Computed properties of Ca4Zn4AsP3H4 (Cm)

Ca4Zn4AsP3H4 was built from CaCdPH (P63mc) by replacing Cd by Zn, then replacing 25% of the P by As in an ordered pattern.

How was it computed?
Structure relaxed by r2SCAN in the program VASP. Also run on that structure: G0W0@PBEsol (VASP).

Computing times, on virtual CPUs of a shared Intel Xeon server
Method | k-points | One run
r2SCAN (VASP) | 6×6×6 | not given
r2SCAN (GPAW) | 6×6×6 | 18 min on 8 CPUs
HSE06 (VASP) | 4×4×4 | not given
G0W0@PBEsol (VASP) | 2×2×2 | not given
evGW0@r2SCAN (VASP) | 2×2×2 | not given
One run is the wall time to compute the 16-atom cell from scratch, at fixed geometry with those k-points, plus any analysis of its bands, orbitals and charges, which differs between methods.

The G0W0@PBEsol gap is rough, as its basis and k-mesh aren't fully converged. The formation energy's elemental references include orthorhombic P.

Where are the atoms?
data_Ca4Zn4AsP3H4
_symmetry_space_group_name_H-M 'Cm'
_symmetry_Int_Tables_number 8
_cell_length_a 20.494
_cell_length_b 4.032
_cell_length_c 6.982
_cell_angle_alpha 90
_cell_angle_beta 109.9
_cell_angle_gamma 90
loop_
_atom_site_label
_atom_site_fract_x
_atom_site_fract_y
_atom_site_fract_z
H1 0.0344 0 0.0385
H2 0.534 0 0.5304
H3 0.286 0 0.2873
H4 0.7858 0 0.7839
As1 0.1577 0 0.8255
P1 0.6572 0 0.3237
P2 0.9067 0 0.2395
P3 0.4073 0 0.7403
Ca1 0.9996 0 0.6661
Ca2 0.4997 0 0.166
Ca3 0.7518 0 0.0878
Ca4 0.2513 0 0.5825
Zn1 0.1219 0 0.1308
Zn2 0.6215 0 0.6139
Zn3 0.3737 0 0.3736
Zn4 0.8731 0 0.8723

What does the calculation predict?
Property | Method and value
Band gap (eV) | r2SCAN gives 1.23, G0W0@PBEsol gives 1.66
Formation energy (eV/atom) | r2SCAN gives −0.822
Volume per atom (Å³) | r2SCAN gives 16.95
Harmonic-mean hole mass (m_e) | r2SCAN gives 0.41

In r2SCAN the gap is indirect; the valence edge is mainly P p and H s. The self-consistent evGW0@r2SCAN in the program VASP gives a band gap of 1.98 eV. PBEsol in the program GPAW disagrees on the band gap, giving 0.74 eV. Local-orbital LDA in the program SIESTA disagrees on the band gap, giving 0.81 eV.

What is known of its stability?
At 0 K, the machine-learned potential PET-OMat-S finds no imaginary vibration in a supercell of 32 atoms.